Monoclinic Au2ZnSnSeTe3 from first principles

This crystal was derived from Ag2HgSnSeTe3 (Cm) by replacing Ag by Au, then replacing Hg by Zn.

We optimised the atoms and lattice with plane-wave PBEsol, keeping the symmetry. For comparison we relaxed it with the machine-learned potential PET-OMAD-S, r2SCAN and the hybrid HSE06.

Computing times, on virtual CPUs of a shared AMD EPYC server
Method | k-points | One run
PBEsol | 6×6×6 | 2.6 min on 1 CPU
r2SCAN | 6×6×6 | 2.3 min on 1 CPU
HSE06 | 5×5×5 | 1.7 min on 6 CPUs
PET-OMAD-S | n/a | under 1 s on 1 CPU
One run is the wall time to compute the 8-atom cell from scratch, at fixed geometry with those k-points, plus any analysis of its bands, orbitals and charges, which differs between methods.

HSE06 tends to make a metal's bands too wide and its moments too large, so a GGA is often nearer to measurement. The density of states is a broadened average over interpolated bands, and can be 20% or more from the value at the Fermi level itself.

Formation energy (eV/atom): PBEsol gives −0.126, PET-OMAD-S gives −0.110, r2SCAN gives −0.205, HSE06 gives −0.253
Volume per atom (Å³): PBEsol gives 29.50, PET-OMAD-S gives 29.58, r2SCAN gives 30.14, HSE06 gives 30.23
Bulk modulus (GPa): PBEsol gives 54
Density of states at E_F (states/eV per atom): PBEsol gives 0.21, r2SCAN gives 0.11
Shear modulus (GPa): PBEsol gives 15
Debye temperature from elasticity (K): PBEsol gives 153
Highest phonon at Γ (cm⁻¹): PBEsol gives 190, PET-OMAD-S gives 187, r2SCAN gives 191

It has no band gap in PBEsol.

At 0 K, PBEsol finds no imaginary vibration at the zone centre, though r2SCAN finds a vibration that is very soft or unstable.

Monoclinic, Cm (No. 8), with a = 8.719 Å, b = 8.753 Å, c = 7.562 Å, β = 125.1°
Se 2a (0.866, 0, 0.762)
Au 4b (0.001, 0.242, 0.000)
Sn 2a (0.993, 0, 0.516)
Te 2a (0.391, 0, 0.767), 4b (0.377, 0.237, 0.254)
Zn 2a (0.519, 0, 0.520)